Relaxed structures: YScAlN3

Hydrostatic pressure was applied to YScAlN3. The atoms and the lattice relaxed at each pressure.

YScAlN3 (C2/m), unstable to distortion according to a learned potential, relaxed in PBE (VASP):
{"group": "C2/m", "cell": {"a": 10.696, "b": 3.265, "c": 8.894, "beta": 114.2}, "sites": [["Al", "4i", 0.1692, 0.5, 0.0785], ["N", "2a", 0, 0, 0], ["N", "2c", 0, 0, 0.5], ["N", "4i", 0.1567, 0.5, 0.3061], ["N", "4i", 0.175, 0.5, 0.8578], ["Sc", "4i", 0.0032, 0, 0.77], ["Y", "4i", 0.1689, 0.5, 0.5947]]}

YScAlN3 (C2/m), at 1.5 GPa, relaxed in PBE (VASP):
{"group": "C2/m", "cell": {"a": 10.661, "b": 3.255, "c": 8.876, "beta": 114.23}, "sites": [["Al", "4i", 0.1687, 0.5, 0.0785], ["N", "2a", 0, 0, 0], ["N", "2c", 0, 0, 0.5], ["N", "4i", 0.1563, 0.5, 0.3062], ["N", "4i", 0.1754, 0.5, 0.8577], ["Sc", "4i", 0.0037, 0, 0.7698], ["Y", "4i", 0.1692, 0.5, 0.5945]]}

YScAlN3 (C2/m), at 3 GPa, relaxed in PBE (VASP):
{"group": "C2/m", "cell": {"a": 10.628, "b": 3.244, "c": 8.858, "beta": 114.26}, "sites": [["Al", "4i", 0.1683, 0.5, 0.0785], ["N", "2a", 0, 0, 0], ["N", "2c", 0, 0, 0.5], ["N", "4i", 0.1559, 0.5, 0.3063], ["N", "4i", 0.1757, 0.5, 0.8577], ["Sc", "4i", 0.0043, 0, 0.7696], ["Y", "4i", 0.1694, 0.5, 0.5944]]}

YScAlN3 (C2/m), at 6 GPa, relaxed in PBE (VASP):
{"group": "C2/m", "cell": {"a": 10.566, "b": 3.226, "c": 8.824, "beta": 114.31}, "sites": [["Al", "4i", 0.1675, 0.5, 0.0784], ["N", "2a", 0, 0, 0], ["N", "2c", 0, 0, 0.5], ["N", "4i", 0.1551, 0.5, 0.3065], ["N", "4i", 0.1763, 0.5, 0.8576], ["Sc", "4i", 0.0053, 0, 0.7693], ["Y", "4i", 0.1699, 0.5, 0.5941]]}
